Monoclinic Ag2CuNiAu4Sn4 from first principles

This crystal was built from AgCuAu2Sn2 (Cmcm; itself made from CuAuSn by substitution) by replacing 50% of the Cu by Ni in an ordered pattern.

Method
GPAW relaxed the cell in PBE, with GPAW's PBE PAW data sets, plane waves to 600 eV, Gaussian smearing of 0.1 eV. A copy was also relaxed with the machine-learned potential PET-OMat-S.

Computing times, on virtual CPUs of a shared server
Method | k-points | One run
PBE (GPAW) | 6×6×5 | 3.8 min on 8 CPUs
LAK (VASP) | 6×6×5 | not given
PET-OMat-S | n/a | under 1 s on 1 CPU
One run is the wall time to compute the 12-atom cell from scratch, at fixed geometry with those k-points, plus any analysis of its bands, orbitals and charges, which differs between methods.

The density of states is a broadened average over interpolated bands, and can be 20% or more from the value at the Fermi level itself. The properties listed below are for a state with no moment on Ni.

Properties
Method | Formation energy (eV/atom) | Volume per atom (Å³) | Bulk modulus (GPa) | Density of states within 0.4 eV of E_F (states/eV per atom)
PBE | −0.086 | 19.79 | n/a | 0.41
PET-OMat-S | −0.096 | 19.79 | 75 | n/a

It has no band gap in PBE.

Stability
At 0 K, PET-OMat-S finds no imaginary vibration in a supercell of 24 atoms.

Structure
The crystal is monoclinic, C2/m (No. 12), with a = 6.071 Å, b = 13.302 Å, c = 5.885 Å, β = 92.1°. Its sites are Ni 2b (0, 1/2, 0); Cu 2d (0, 1/2, 1/2); Ag 2a (0, 0, 0), 2c (0, 0, 1/2); Sn 8j (0.237, 0.3449, 0.244); Au 8j (0.270, 0.1379, 0.253).